YInScAlN4 (Cm)

This crystal was modelled from In2GaAlN4 (Cm; itself made from AlN by substitution) by replacing Ga by Sc, then replacing 50% of the In by Y in an ordered pattern.

We optimised the atoms and lattice with plane-wave PBE in our DFT code, keeping the symmetry. We then ran the hybrid HSE06 (VASP) and r2SCAN (our DFT code) on the result. For comparison we relaxed it with the machine-learned potential PET-OMat-S.

Computing times, on virtual CPUs of a shared Intel Xeon (Granite Rapids) server
Method | k-points | One run
PBE (our DFT code) | 7×5×7 | 70 s on 1 CPU
r2SCAN (our DFT code) | 7×5×7 | 54 s on 1 CPU
HSE06 (VASP) | 4×3×4 | not given
PET-OMat-S | n/a | under 1 s on 1 CPU
One run is the wall time to compute the 8-atom cell from scratch, at fixed geometry with those k-points, plus any analysis of its bands, orbitals and charges, which differs between methods.

data_YInScAlN4
_symmetry_space_group_name_H-M 'Cm'
_symmetry_Int_Tables_number 8
_cell_length_a 12.527
_cell_length_b 3.507
_cell_length_c 6.098
_cell_angle_alpha 90
_cell_angle_beta 118.15
_cell_angle_gamma 90
loop_
_atom_site_label
_atom_site_fract_x
_atom_site_fract_y
_atom_site_fract_z
N1 0.9564 0 0.2729
N2 0.6789 0 0.3478
N3 0.4512 0 0.8103
N4 0.178 0 0.8384
Al1 0.5043 0 0.1726
Sc1 0.9947 0 0.6643
Y1 0.7495 0 0.0741
In1 0.2469 0 0.5796

Y has 4 N at 2.17 to 2.29 Å; Sc has 4 N at 2.02 to 2.20 Å; Al has 4 N at 1.93 to 2.04 Å.

Property | Method and value
Band gap (eV) | PBE gives 1.66, HSE06 gives 2.76, r2SCAN gives 2.04
Formation energy (eV/atom) | PBE gives −0.980, PET-OMat-S gives −1.064
Volume per atom (Å³) | PBE gives 14.76, PET-OMat-S gives 14.78
Mean static permittivity | PBE gives 12.6
Bulk modulus (GPa) | PBE gives 131, PET-OMat-S gives 129
Harmonic-mean electron mass (m_e) | PBE gives 0.257, r2SCAN gives 0.269

In PBE the gap is indirect; the valence edge is mainly N p. Local-orbital LDA in the program CP2K disagrees on the formation energy, giving −1.362 eV/atom.

At 0 K, PBE finds no imaginary vibration at the zone centre.